Monoclinic Mo4S5TeSe2 from first principles

Mo4S5TeSe2 was derived from Mo4S5Se3 (Pm; itself made from MoS2 by substitution) by replacing 33.3% of the Se by Te in an ordered pattern.

GPAW relaxed the cell in PBE+D3(BJ), with GPAW's PBE PAW data sets, plane waves to 500 eV, Gaussian smearing of 0.02 eV, D3(BJ) dispersion. That geometry also served for the hybrid HSE06@PBE (GPAW). A copy was also relaxed with the machine-learned potential PET-MAD-S 1.6+D3(BJ).

Computing times, on virtual CPUs of a shared server
Method | k-points | One run
PBE+D3(BJ) (GPAW) | 5×9×2 | 2.6 min on 6 CPUs
r2SCAN (VASP) | 5×9×2 | not given
HSE06@PBE (GPAW) | 3×5×1 | 2.3 min on 2 CPUs
PET-MAD-S 1.6+D3(BJ) | n/a | under 1 s on 1 CPU
One run is the wall time to compute the 12-atom cell from scratch, at fixed geometry with those k-points, plus any analysis of its bands, orbitals and charges, which differs between methods.

The HSE06@PBE k-mesh misses a band edge, which was reached by a step of 0.13 eV along the PBE+D3(BJ) bands. Spin-orbit coupling is left out of the properties listed below, though the crystal holds Te. The formation energy's elemental references include the S8 molecule.

Method | Band gap (eV) | Formation energy (eV/atom) | Volume per atom (Å³) | Bulk modulus (GPa)
PBE+D3(BJ) | 0.45 | −0.823 | 18.64 | n/a
HSE06@PBE | 0.95 | n/a | n/a | n/a
PET-MAD-S 1.6+D3(BJ) | n/a | −0.871 | 19.47 | 46

In PBE+D3(BJ) the gap is indirect; the valence edge is mainly Mo d and S p; the conduction edge is mainly Mo d.

At 0 K, PET-MAD-S 1.6+D3(BJ) finds no imaginary vibration in a supercell of 24 atoms.

The crystal is monoclinic (Pm). Its primitive cell in extended XYZ format, in Å:
12
Lattice="5.5655 0 0.0313 0 3.2203 0 0.0706 0 12.4798" pbc="T T T"
S 1.019 1.61 7.936
S 1.011 1.61 11.029
S 1.854 0 1.437
S 3.785 0 11.016
S 4.622 1.61 1.427
Te 1.823 0 4.888
Se 3.815 0 7.784
Se 4.616 1.61 4.677
Mo 0.897 1.61 2.933
Mo 1.928 0 9.477
Mo 3.709 0 2.962
Mo 4.74 1.61 9.501